Relaxed structures: Pd8AuIn2

Films of Pd8AuIn2 were cut with (001) or (010) faces. Each has the bulk's composition, and bare surfaces. Indices refer to the conventional cell of the ordered crystal (Immm). The in-plane lattice was held at the bulk's, and all atoms relaxed.

Pd8AuIn2 (Immm), relaxed in PBEsol:
{"group": "Immm", "cell": {"a": 4.183, "b": 7.097, "c": 12.003}, "sites": [["Au", "2b", 0, 0.5, 0.5], ["In", "4j", 0, 0.5, 0.1884], ["Pd", "4g", 0, 0.2889, 0], ["Pd", "4i", 0, 0, 0.1538], ["Pd", "8l", 0, 0.2264, 0.3443]]}

Pd8AuIn2 (Immm), relaxed in r2SCAN+SOC:
{"group": "Immm", "cell": {"a": 4.23, "b": 7.101, "c": 12.124}, "sites": [["Au", "2b", 0, 0.5, 0.5], ["In", "4j", 0, 0.5, 0.1895], ["Pd", "4g", 0, 0.2913, 0], ["Pd", "4i", 0, 0, 0.1537], ["Pd", "8l", 0, 0.2249, 0.3447]]}

The (001) surface of Pd8AuIn2 (Immm), 12.0 Å film, relaxed in r2SCAN:
22
Lattice="7.0902 0 0 0 4.2384 0 0 0 23.531" pbc="T T F"
In 0 2.119 6.413
Pd 1.502 0 6.947
Pd 5.589 0 6.947
Pd 3.545 2.119 6.918
Au 3.545 0 8.708
Pd 1.477 2.119 8.744
Pd 5.613 2.119 8.744
Pd 1.604 0 10.622
Pd 5.486 0 10.622
Pd 3.545 2.119 10.605
In 0 2.119 11.025
In 3.545 0 12.506
Pd 0 0 12.926
Pd 1.941 2.119 12.909
Pd 5.15 2.119 12.909
Pd 2.068 0 14.787
Pd 5.022 0 14.787
Au 0 2.119 14.823
Pd 0 0 16.613
Pd 2.044 2.119 16.584
Pd 5.047 2.119 16.584
In 3.545 0 17.118

The (001) surface of Pd8AuIn2 (Immm), 12.0 Å film, relaxed in PBEsol:
22
Lattice="7.0946 0 0 0 4.1839 0 0 0 23.531" pbc="T T F"
In 0 2.092 6.456
Pd 1.522 0 7.005
Pd 5.572 0 7.005
Pd 3.547 2.092 6.958
Au 3.547 0 8.745
Pd 1.495 2.092 8.768
Pd 5.6 2.092 8.768
Pd 1.62 0 10.64
Pd 5.474 0 10.64
Pd 3.547 2.092 10.617
In 0 2.092 11.013
In 3.547 0 12.518
Pd 0 0 12.914
Pd 1.927 2.092 12.891
Pd 5.168 2.092 12.891
Pd 2.053 0 14.763
Pd 5.042 0 14.763
Au 0 2.092 14.786
Pd 2.025 2.092 16.526
Pd 5.07 2.092 16.526
Pd 0 0 16.573
In 3.547 0 17.075

The (001) surface of Pd8AuIn2 (Immm), 12.0 Å film, relaxed in r2SCAN+SOC:
22
Lattice="7.0996 0 0 0 4.2301 0 0 0 23.531" pbc="T T F"
In 0 2.115 6.419
Pd 1.508 0 6.95
Pd 5.592 0 6.95
Pd 3.55 2.115 6.92
Au 3.55 0 8.709
Pd 1.484 2.115 8.745
Pd 5.616 2.115 8.745
Pd 1.612 0 10.624
Pd 5.487 0 10.624
Pd 3.55 2.115 10.605
In 0 2.115 11.019
In 3.55 0 12.512
Pd 0 0 12.926
Pd 1.937 2.115 12.907
Pd 5.162 2.115 12.907
Pd 2.066 0 14.786
Pd 5.033 0 14.786
Au 0 2.115 14.822
Pd 0 0 16.611
Pd 2.042 2.115 16.581
Pd 5.058 2.115 16.581
In 3.55 0 17.112

The (010) surface of Pd8AuIn2 (Immm), 10.6 Å film, relaxed in r2SCAN:
33
Lattice="12.1262 0 0 0 4.2384 0 0 0 23.2953" pbc="T T F"
Pd 1.489 2.119 6.835
Pd 10.637 2.119 6.835
Pd 0 0 7.141
In 2.609 0 7.993
In 9.518 0 7.993
Au 6.063 0 8.071
Pd 4.278 2.119 8.13
Pd 7.848 2.119 8.13
Pd 1.865 2.119 9.62
Pd 10.261 2.119 9.62
Pd 0 0 9.728
Pd 4.25 0 10.1
Pd 7.876 0 10.1
Pd 6.063 2.119 10.222
Pd 1.915 0 11.648
Pd 10.211 0 11.648
Au 0 2.119 11.648
In 3.694 2.119 11.648
In 8.432 2.119 11.648
Pd 6.063 2.119 13.074
Pd 4.25 0 13.195
Pd 7.876 0 13.195
Pd 0 0 13.567
Pd 1.865 2.119 13.676
Pd 10.261 2.119 13.676
Au 6.063 0 15.224
Pd 4.278 2.119 15.165
Pd 7.848 2.119 15.165
In 2.609 0 15.302
In 9.518 0 15.302
Pd 0 0 16.155
Pd 1.489 2.119 16.461
Pd 10.637 2.119 16.461

The (010) surface of Pd8AuIn2 (Immm), 10.6 Å film, relaxed in PBEsol:
33
Lattice="12.0023 0 0 0 4.1839 0 0 0 23.2953" pbc="T T F"
Pd 1.448 2.092 6.838
Pd 10.554 2.092 6.838
Pd 0 0 7.192
In 2.62 0 7.948
In 9.382 0 7.948
Au 6.001 0 8.099
Pd 4.258 2.092 8.158
Pd 7.744 2.092 8.158
Pd 1.837 2.092 9.604
Pd 10.166 2.092 9.604
Pd 0 0 9.739
Pd 4.19 0 10.099
Pd 7.812 0 10.099
Pd 6.001 2.092 10.239
Pd 1.878 0 11.648
Pd 10.124 0 11.648
Au 0 2.092 11.648
In 3.64 2.092 11.648
In 8.362 2.092 11.648
Pd 6.001 2.092 13.056
Pd 4.19 0 13.197
Pd 7.812 0 13.197
Pd 0 0 13.556
Pd 1.837 2.092 13.691
Pd 10.166 2.092 13.691
Pd 4.258 2.092 15.137
Pd 7.744 2.092 15.137
Au 6.001 0 15.196
In 2.62 0 15.347
In 9.382 0 15.347
Pd 0 0 16.103
Pd 1.448 2.092 16.457
Pd 10.554 2.092 16.457

The (010) surface of Pd8AuIn2 (Immm), 10.6 Å film, relaxed in r2SCAN+SOC:
33
Lattice="12.1226 0 0 0 4.2301 0 0 0 23.2953" pbc="T T F"
Pd 1.491 2.115 6.825
Pd 10.632 2.115 6.825
Pd 0 0 7.148
In 2.614 0 7.98
In 9.508 0 7.98
Au 6.061 0 8.085
Pd 4.286 2.115 8.123
Pd 7.837 2.115 8.123
Pd 1.866 2.115 9.615
Pd 10.257 2.115 9.615
Pd 0 0 9.733
Pd 4.242 0 10.096
Pd 7.881 0 10.096
Pd 6.061 2.115 10.221
Pd 1.911 0 11.648
Pd 10.211 0 11.648
Au 0 2.115 11.648
In 3.692 2.115 11.648
In 8.43 2.115 11.648
Pd 6.061 2.115 13.074
Pd 4.242 0 13.199
Pd 7.881 0 13.199
Pd 0 0 13.563
Pd 1.866 2.115 13.681
Pd 10.257 2.115 13.681
Au 6.061 0 15.21
Pd 4.286 2.115 15.172
Pd 7.837 2.115 15.172
In 2.614 0 15.316
In 9.508 0 15.316
Pd 0 0 16.147
Pd 1.491 2.115 16.471
Pd 10.632 2.115 16.471
